Relaxed structures: Mn2Fe5Ni

In Mn2Fe5Ni, every Ni atom was replaced by Co or Pt. Each began in the structure of Mn2Fe5Ni, and the atoms and the lattice relaxed within its symmetry.

Mn2Fe5Pt (Amm2), held on the lattice of Mn2Fe5Ni, spin-polarized, relaxed in PBEsol (VASP):
{"group": "Amm2", "cell": {"a": 3.907, "b": 5.626, "c": 7.825}, "sites": [["Fe", "2a", 0, 0, 0.0054], ["Fe", "4d", 0, 0.2293, 0.7506], ["Fe", "4e", 0.5, 0.2483, 0.9998], ["Mn", "2a", 0, 0, 0.4955], ["Mn", "2b", 0.5, 0, 0.7469], ["Pt", "2b", 0.5, 0, 0.2515]]}
